Relaxed structures: TlHgBr3

In TlHgBr3, every Tl atom was replaced by Na, K or Rb. Each began in the structure of TlHgBr3, and the atoms and the lattice relaxed within its symmetry.

TlHgBr3 (Pm-3m), unstable to distortion according to a learned potential, relaxed in LAK (VASP):
{"group": "Pm-3m", "cell": {"a": 5.623}, "sites": [["Br", "3c", 0, 0.5, 0.5], ["Hg", "1b", 0.5, 0.5, 0.5], ["Tl", "1a", 0, 0, 0]]}

NaHgBr3 (Pm-3m), unstable to distortion according to a learned potential, relaxed in r2SCAN (VASP):
{"group": "Pm-3m", "cell": {"a": 5.542}, "sites": [["Br", "3c", 0, 0.5, 0.5], ["Hg", "1b", 0.5, 0.5, 0.5], ["Na", "1a", 0, 0, 0]]}

NaHgBr3 (Pm-3m), unstable to distortion according to a learned potential, relaxed in PBEsol (VASP):
{"group": "Pm-3m", "cell": {"a": 5.484}, "sites": [["Br", "3c", 0, 0.5, 0.5], ["Hg", "1b", 0.5, 0.5, 0.5], ["Na", "1a", 0, 0, 0]]}

KHgBr3 (Pm-3m), unstable to distortion according to a learned potential, relaxed in PBEsol (VASP):
{"group": "Pm-3m", "cell": {"a": 5.508}, "sites": [["Br", "3c", 0, 0.5, 0.5], ["Hg", "1b", 0.5, 0.5, 0.5], ["K", "1a", 0, 0, 0]]}

RbHgBr3 (Pm-3m), unstable to distortion according to a learned potential, relaxed in LAK (VASP):
{"group": "Pm-3m", "cell": {"a": 5.648}, "sites": [["Br", "3c", 0, 0.5, 0.5], ["Hg", "1b", 0.5, 0.5, 0.5], ["Rb", "1a", 0, 0, 0]]}

KHgBr3 (Pm-3m), held on the lattice of TlHgBr3, relaxed in r2SCAN (VASP):
{"group": "Pm-3m", "cell": {"a": 5.533}, "sites": [["Br", "3c", 0, 0.5, 0.5], ["Hg", "1b", 0.5, 0.5, 0.5], ["K", "1a", 0, 0, 0]]}

KHgBr3 (Pm-3m), held on the lattice of TlHgBr3, relaxed in PBEsol (VASP):
{"group": "Pm-3m", "cell": {"a": 5.467}, "sites": [["Br", "3c", 0, 0.5, 0.5], ["Hg", "1b", 0.5, 0.5, 0.5], ["K", "1a", 0, 0, 0]]}
